Crystal record: Ti2Pt2PbSi (P-4m2)

Ti2Pt2PbSi was built from Ti2Pt2GeSi (P-4m2; itself made from TiPtGe by substitution) by replacing Ge by Pb.

Method
Structure relaxed by r2SCAN in the program VASP. Relaxed separately: the hybrid HSE06 (VASP).

Computing times, on virtual CPUs of a shared Intel Xeon server
Method | k-points | One run
r2SCAN (VASP) | 6×6×5 | 2.1 min on 1 CPU
LAK (VASP) | 6×6×5 | 3.7 min on 1 CPU
mTASK (VASP) | 6×6×5 | 16 min on 1 CPU
HSE12s (VASP) | 4×4×3 | 5.1 min on 16 CPUs
HSE06 (VASP) | 4×4×3 | 5.1 min on 16 CPUs
One run is the wall time to compute the 6-atom cell from scratch, at fixed geometry with those k-points, plus any analysis of its bands, orbitals and charges, which differs between methods. Semilocal runs correct the energies, forces and stresses of HSE12s (VASP) and HSE06 (VASP) for a coarse k-mesh, and a single run's time leaves them out.

Spin-orbit coupling is left out of the gap, though the crystal holds Pb and Pt. A mobility here is the drift mobility that phonons alone allow, with no impurities, defects or alloy disorder; a Hall mobility can be 0.6 to 2 times that. It is from the Boltzmann equation at the r2SCAN geometry, with bands fitted to a separate HSE06 run and spin–orbit coupling added. The phonons and couplings are PBEsol's, as the program for them takes no meta-GGA. The phonons are adjusted to match the speeds of sound and zone-centre vibrations of r2SCAN (VASP), and PBEsol's permittivity is lowered by a rule tuned to measured ones. In tests with r2SCAN the mobility was 0.7 to 1.2 times the highest measured one for the purest crystals (Si, Ge, GaAs and InP). Across 33 crystals this ratio was typically 1.3, as it was with PBEsol, and between 0.8 and 5 in four cases out of five. A change of under about 10% can be numerical. The HSE06 k-mesh is coarse, which can put its gap about 0.05 eV off.

Properties
Method | Band gap (eV) | Formation energy (eV/atom) | Volume per atom (Å³) | Hole mobility at 300 K (mean over directions), in cm²/(V s)
r2SCAN | 0.93 | −0.820 | 18.75 | 81.7
HSE06 | 1.28 | −0.859 | 18.49 | n/a

In r2SCAN the gap is nearly direct; the valence edge is mainly Ti d; the conduction edge is mainly Ti d.

Stability
At 0 K, r2SCAN finds no imaginary vibration at the zone centre.

Structure
The crystal is tetragonal (P-4m2). Its primitive cell in JSON:
{"lattice_angstrom": [[4.2811, 0.0, 0.0], [0.0, 4.2811, 0.0], [0.0, 0.0, 6.1393]], "species": ["Si", "Ti", "Ti", "Pb", "Pt", "Pt"], "fractional": [[0.0, 0.0, 0.5], [0.0, 0.0, 0.0], [0.5, 0.5, 0.5], [0.5, 0.5, 0.0], [0.0, 0.5, 0.7232], [0.5, 0.0, 0.2768]]}